Relaxed structures: CaN6

In CaN6, one N atom in 36 (2-fold site) was replaced by As or Se. All runs used one cell of 42 atoms, in which the atoms and the lattice relaxed.

CaN6 (Fddd), relaxed in r2SCAN+rVV10:
{"group": "Fddd", "origin": 2, "cell": {"a": 5.883, "b": 11.016, "c": 11.137}, "sites": [["Ca", "8b", 0.125, 0.125, 0.625], ["N", "16g", 0.125, 0.125, 0.2507], ["N", "32h", 0.0254, 0.3055, 0.4984]]}

As substituting for N (2-fold site) in CaN6 (Fddd), 1 in 36, relaxed in HSE06:
42
Lattice="0.0641 -5.569 -5.7604 0.0641 -5.569 5.7604 -8.9415 -5.465 0" pbc="T T T"
N -8.826 -11.066 -4.32
N -2.304 -7.527 -4.287
N -0.677 -4.743 -4.334
N -6.268 -9.404 -4.18
Ca -4.378 -8.369 -2.887
N -0.482 -7.626 -1.46
N -3.848 -6.259 -1.51
N -2.938 -5.534 -1.526
N -2.028 -4.81 -1.51
N -6.805 -11.784 -1.438
N -5.865 -11.096 -1.441
N -4.929 -10.407 -1.412
N -2.323 -9.049 -1.412
N -8.36 -8.936 -1.395
N -7.409 -8.267 -1.367
N -1.402 -8.337 -1.421
N -6.457 -7.598 -1.395
Ca -2.874 -11.103 0.008
Ca -5.856 -5.556 -0.034
Ca -0.02 -5.513 -0.034
As -7.344 -13.836 1.373
N -5.134 -11.895 1.427
N -5.927 -11.037 1.441
N -6.742 -10.213 1.407
N -4.376 -8.333 1.445
N -8.075 -6.321 1.407
N -2.106 -6.345 1.369
N -2.938 -5.534 1.392
N -3.77 -4.724 1.369
N -1.5 -2.736 1.445
N -3.508 -9.111 1.473
N -5.24 -7.556 1.455
N -0.635 -3.512 1.455
N -8.485 -12.699 1.581
Ca -7.409 -8.267 2.869
Ca -1.434 -8.268 2.873
N -7.948 -10.318 4.322
N -5.329 -9.012 4.3
N -4.41 -8.3 4.339
N -3.489 -7.589 4.348
N -0.883 -6.23 4.349
N 0.054 -5.542 4.319

As substituting for N (2-fold site) in CaN6 (Fddd), 1 in 36, relaxed in PBEsol:
42
Lattice="0.0556 -5.5204 -5.6233 0.0556 -5.5204 5.6233 -8.8912 -5.4303 0" pbc="T T T"
N -0.696 -4.665 -4.252
N -8.8 -10.975 -4.229
N -2.293 -7.44 -4.171
N -6.25 -9.379 -4.033
Ca -4.369 -8.296 -2.822
N -3.849 -6.219 -1.487
N -2.927 -5.49 -1.505
N -2.005 -4.762 -1.487
N -6.8 -11.701 -1.403
N -5.847 -11.012 -1.416
N -4.896 -10.321 -1.393
N -2.341 -8.981 -1.371
N -8.342 -8.869 -1.353
N -1.407 -8.267 -1.375
N -0.474 -7.553 -1.413
N -6.403 -7.542 -1.353
N -7.372 -8.206 -1.322
Ca -2.871 -11.011 0.008
Ca -5.83 -5.515 -0.043
Ca -0.023 -5.465 -0.043
As -7.317 -13.726 1.33
N -2.105 -6.329 1.309
N -2.927 -5.49 1.336
N -3.748 -4.651 1.309
N -5.102 -11.837 1.371
N -5.889 -10.956 1.394
N -6.705 -10.116 1.36
N -4.371 -8.264 1.425
N -5.235 -7.467 1.442
N -8.04 -6.295 1.36
N -0.618 -3.513 1.442
N -1.483 -2.717 1.425
N -3.505 -9.061 1.452
N -8.439 -12.552 1.59
Ca -7.372 -8.206 2.806
Ca -1.428 -8.205 2.802
N -7.888 -10.231 4.22
N -5.324 -8.949 4.21
N -4.39 -8.234 4.249
N -0.901 -6.18 4.23
N 0.049 -5.49 4.207
N -3.456 -7.52 4.252

As substituting for N (2-fold site) in CaN6 (Fddd), 1 in 36, relaxed in r2SCAN:
42
Lattice="0.0516 -5.5507 -5.6718 0.0516 -5.5507 5.6718 -8.9233 -5.4668 0" pbc="T T T"
N -8.856 -11.056 -4.275
N -0.734 -4.728 -4.289
N -2.295 -7.5 -4.2
N -6.281 -9.416 -4.076
Ca -4.377 -8.344 -2.841
N -3.85 -6.258 -1.484
N -2.94 -5.523 -1.503
N -2.03 -4.787 -1.484
N -6.814 -11.763 -1.425
N -5.868 -11.07 -1.434
N -4.927 -10.377 -1.405
N -2.337 -9.029 -1.383
N -8.363 -8.923 -1.362
N -1.414 -8.31 -1.389
N -6.441 -7.59 -1.362
N -0.491 -7.59 -1.434
N -7.402 -8.256 -1.33
Ca -2.888 -11.073 0.021
Ca -5.855 -5.55 -0.04
Ca -0.025 -5.495 -0.04
As -7.35 -13.807 1.338
N -2.124 -6.359 1.318
N -2.94 -5.523 1.347
N -3.756 -4.686 1.318
N -5.094 -11.868 1.383
N -5.896 -11.007 1.397
N -6.719 -10.182 1.356
N -4.393 -8.3 1.445
N -8.085 -6.331 1.356
N -1.487 -2.745 1.445
N -3.534 -9.096 1.471
N -5.252 -7.505 1.465
N -0.628 -3.541 1.465
N -8.471 -12.647 1.596
Ca -7.402 -8.256 2.821
Ca -1.452 -8.252 2.831
N -7.938 -10.3 4.247
N -5.337 -9.006 4.238
N 0.04 -5.526 4.238
N -4.415 -8.286 4.282
N -3.492 -7.567 4.289
N -0.902 -6.219 4.267

As substituting for N (2-fold site) in CaN6 (Fddd), 1 in 36, relaxed in r2SCAN+rVV10:
42
Lattice="0.0483 -5.5291 -5.6041 0.0483 -5.5291 5.6041 -8.8877 -5.4505 0" pbc="T T T"
N -8.828 -11.015 -4.232
N -0.733 -4.695 -4.248
N -2.279 -7.461 -4.142
N -6.272 -9.401 -4.005
Ca -4.364 -8.314 -2.809
N -3.838 -6.241 -1.477
N -2.93 -5.503 -1.499
N -2.023 -4.765 -1.477
N -6.794 -11.723 -1.414
N -5.848 -11.032 -1.428
N -4.906 -10.341 -1.4
N -2.332 -8.998 -1.355
N -1.41 -8.277 -1.36
N -0.489 -7.556 -1.407
N -8.339 -8.888 -1.336
N -7.374 -8.228 -1.303
N -6.409 -7.568 -1.336
Ca -2.882 -11.032 0.023
Ca -5.835 -5.532 -0.042
Ca -0.025 -5.474 -0.042
As -7.326 -13.757 1.318
N -6.687 -10.137 1.327
N -2.126 -6.351 1.286
N -8.062 -6.319 1.327
N -2.93 -5.503 1.318
N -3.734 -4.654 1.286
N -5.08 -11.84 1.357
N -5.872 -10.97 1.372
N -4.383 -8.268 1.436
N -1.477 -2.738 1.436
N -3.533 -9.074 1.462
N -5.232 -7.463 1.463
N -0.628 -3.543 1.463
N -8.428 -12.584 1.599
Ca -7.374 -8.228 2.786
Ca -1.448 -8.221 2.796
N -7.906 -10.262 4.19
N -5.323 -8.979 4.197
N -4.402 -8.258 4.244
N -3.48 -7.537 4.249
N -0.907 -6.194 4.204
N 0.036 -5.503 4.177

Se substituting for N (2-fold site) in CaN6 (Fddd), 1 in 36, spin-polarized, relaxed in HSE06:
42
Lattice="0.0481 -5.5874 -5.749 0.0481 -5.5874 5.749 -8.9078 -5.5088 0" pbc="T T T"
N -8.007 -11.903 -4.303
N -2.319 -7.596 -4.284
N 0.041 -5.615 -4.301
N -0.805 -4.812 -4.345
N -6.377 -9.404 -4.12
Ca -4.422 -8.39 -2.867
N -3.833 -6.303 -1.47
N -2.937 -5.561 -1.487
N -2.041 -4.82 -1.47
N -6.804 -11.842 -1.432
N -5.876 -11.138 -1.437
N -4.952 -10.433 -1.408
N -2.343 -9.092 -1.42
N -8.321 -9.014 -1.431
N -1.437 -8.362 -1.408
N -7.391 -8.316 -1.418
N -6.461 -7.617 -1.431
N -0.529 -7.632 -1.427
Ca -2.889 -11.149 0.017
Ca -5.846 -5.614 0.006
Ca -0.028 -5.508 0.006
Se -7.343 -13.903 0.886
N -5.021 -11.898 1.404
N -5.868 -11.095 1.448
N -6.727 -10.315 1.446
N -4.392 -8.359 1.449
N -2.082 -6.349 1.404
N -2.937 -5.561 1.426
N -3.792 -4.774 1.404
N -1.483 -2.763 1.449
N -3.508 -9.114 1.465
N -5.277 -7.603 1.469
N -0.597 -3.519 1.469
N -8.357 -12.815 1.629
Ca -7.391 -8.316 2.863
Ca -1.404 -8.319 2.882
N -8.858 -11.081 4.312
N -7.93 -10.376 4.317
N -5.297 -9.077 4.322
N -4.389 -8.348 4.341
N -3.484 -7.618 4.329
N -0.874 -6.277 4.341

Se substituting for N (2-fold site) in CaN6 (Fddd), 1 in 36, spin-polarized, relaxed in PBEsol:
42
Lattice="0.0451 -5.5351 -5.6034 0.0451 -5.5351 5.6034 -8.8639 -5.4617 0" pbc="T T T"
N -0.799 -4.727 -4.255
N -7.968 -11.817 -4.205
N -2.311 -7.493 -4.165
N 0.039 -5.556 -4.202
N -6.349 -9.367 -3.971
Ca -4.408 -8.31 -2.805
N -2.925 -5.511 -1.465
N -6.795 -11.752 -1.394
N -5.857 -11.041 -1.406
N -4.923 -10.33 -1.382
N -2.353 -9.021 -1.383
N -8.295 -8.948 -1.396
N -1.434 -8.288 -1.363
N -7.356 -8.242 -1.38
N -0.513 -7.555 -1.379
N -6.418 -7.535 -1.396
N -3.833 -6.257 -1.446
N -2.017 -4.765 -1.446
Ca -2.879 -11.046 0.012
Ca -5.82 -5.558 0.002
Ca -0.029 -5.463 0.002
Se -7.311 -13.777 0.896
N -5.005 -11.829 1.348
N -2.079 -6.326 1.346
N -3.77 -4.695 1.346
N -5.843 -11.001 1.401
N -6.7 -10.201 1.399
N -3.493 -9.064 1.439
N -4.376 -8.289 1.422
N -5.261 -7.513 1.447
N -2.925 -5.511 1.372
N -0.589 -3.508 1.447
N -1.473 -2.732 1.422
N -8.318 -12.651 1.633
Ca -7.356 -8.242 2.799
Ca -1.396 -8.247 2.798
N -8.811 -10.977 4.197
N -7.873 -10.266 4.21
N -5.291 -9.001 4.225
N -4.37 -8.269 4.24
N -3.451 -7.536 4.22
N -0.881 -6.226 4.221

Se substituting for N (2-fold site) in CaN6 (Fddd), 1 in 36, spin-polarized, relaxed in r2SCAN:
42
Lattice="0.04 -5.5659 -5.6546 0.04 -5.5659 5.6546 -8.8954 -5.5006 0" pbc="T T T"
N -8.016 -11.898 -4.269
N -0.813 -4.779 -4.283
N -2.32 -7.549 -4.194
N 0.026 -5.601 -4.248
N -6.384 -9.413 -4.006
Ca -4.417 -8.36 -2.824
N -2.938 -5.544 -1.463
N -6.808 -11.804 -1.424
N -5.874 -11.097 -1.425
N -4.944 -10.389 -1.388
N -2.343 -9.069 -1.391
N -8.322 -8.996 -1.407
N -7.386 -8.294 -1.39
N -1.435 -8.331 -1.38
N -6.451 -7.593 -1.407
N -0.526 -7.592 -1.408
N -3.836 -6.295 -1.443
N -2.041 -4.794 -1.443
Ca -2.899 -11.11 0.019
Ca -5.848 -5.597 -0.001
Ca -0.029 -5.492 -0.001
Se -7.346 -13.86 0.917
N -5.024 -11.875 1.372
N -5.863 -11.053 1.406
N -6.716 -10.257 1.386
N -4.393 -8.33 1.441
N -2.098 -6.357 1.355
N -2.938 -5.544 1.381
N -3.779 -4.731 1.355
N -1.484 -2.759 1.441
N -3.517 -9.105 1.461
N -5.27 -7.552 1.466
N -0.607 -3.536 1.466
N -8.349 -12.742 1.649
Ca -7.386 -8.294 2.819
Ca -1.42 -8.294 2.831
N -7.924 -10.351 4.231
N -5.311 -9.063 4.247
N 0.037 -5.557 4.23
N -4.402 -8.323 4.275
N -3.494 -7.585 4.264
N -0.893 -6.265 4.266

Se substituting for N (2-fold site) in CaN6 (Fddd), 1 in 36, spin-polarized, relaxed in r2SCAN+rVV10:
42
Lattice="0.0355 -5.5422 -5.5817 0.0355 -5.5422 5.5817 -8.8616 -5.484 0" pbc="T T T"
N -8 -11.863 -4.226
N 0.019 -5.572 -4.2
N -0.809 -4.74 -4.234
N -2.303 -7.502 -4.134
N -6.374 -9.394 -3.929
Ca -4.401 -8.327 -2.786
N -2.93 -5.523 -1.454
N -6.789 -11.761 -1.413
N -5.855 -11.054 -1.415
N -4.926 -10.346 -1.375
N -8.295 -8.968 -1.383
N -2.34 -9.035 -1.371
N -7.361 -8.265 -1.363
N -1.435 -8.294 -1.355
N -6.427 -7.561 -1.383
N -0.529 -7.552 -1.384
N -3.823 -6.278 -1.431
N -2.037 -4.768 -1.431
Ca -2.895 -11.065 0.02
Ca -5.83 -5.575 -0.004
Ca -0.03 -5.47 -0.004
Se -7.325 -13.807 0.918
N -5.016 -11.848 1.348
N -2.104 -6.351 1.323
N -3.756 -4.694 1.323
N -5.844 -11.015 1.382
N -6.687 -10.209 1.355
N -3.521 -9.085 1.447
N -4.386 -8.298 1.427
N -2.93 -5.523 1.352
N -1.475 -2.748 1.427
N -5.251 -7.508 1.458
N -0.609 -3.537 1.458
N -8.313 -12.677 1.653
Ca -7.361 -8.265 2.782
Ca -1.423 -8.261 2.795
N -7.897 -10.311 4.168
N -5.296 -9.036 4.198
N -4.39 -8.294 4.226
N -3.485 -7.553 4.211
N -0.899 -6.242 4.207
N 0.03 -5.534 4.167
